Computed properties of Al4Ga3Sb5As2 (R3m)

Al4Ga3Sb5As2 was derived from In4Ga3P5As2 (R3m; itself made from InP by substitution) by replacing In by Al, then replacing P by Sb.

How was it computed?
We optimised the atoms and lattice with plane-wave PBEsol in VASP, keeping the symmetry. For comparison we relaxed it with the machine-learned potential PET-OMat-S.

Computing times, on virtual CPUs of a shared server
Method | k-points | One run
PBEsol (VASP) | 7×7×7 | 6.1 min on 6 CPUs
PET-OMat-S | n/a | under 1 s on 1 CPU
One run is the wall time to compute the 14-atom cell from scratch, at fixed geometry with those k-points, plus any analysis of its bands, orbitals and charges, which differs between methods.

Where are the atoms?
data_Al4Ga3Sb5As2
_symmetry_space_group_name_H-M 'R3m'
_symmetry_Int_Tables_number 160
_cell_length_a 4.262
_cell_length_b 4.262
_cell_length_c 73.064
_cell_angle_alpha 90
_cell_angle_beta 90
_cell_angle_gamma 120
loop_
_atom_site_label
_atom_site_fract_x
_atom_site_fract_y
_atom_site_fract_z
Sb1 0 0 0.0392
Sb2 0 0 0.175
Sb3 0 0 0.891
Sb4 0 0 0.607
Sb5 0 0 0.3231
Ga1 0 0 0.7186
Ga2 0 0 0.4286
Ga3 0 0 0.1386
As1 0 0 0.7521
As2 0 0 0.4623
Al1 0 0 0.0028
Al2 0 0 0.8545
Al3 0 0 0.5706
Al4 0 0 0.2867

Al has 4 Sb at 2.63 to 2.67 Å.

What does the calculation predict?
Property | PBEsol | PET-OMat-S
Formation energy (eV/atom) | −0.139 | −0.174
Volume per atom (Å³) | 27.37 | 28.42
Bulk modulus (GPa) | n/a | 50

It has no band gap in PBEsol.

What is known of its stability?
At 0 K, PET-OMat-S finds no imaginary vibration in a supercell of 56 atoms.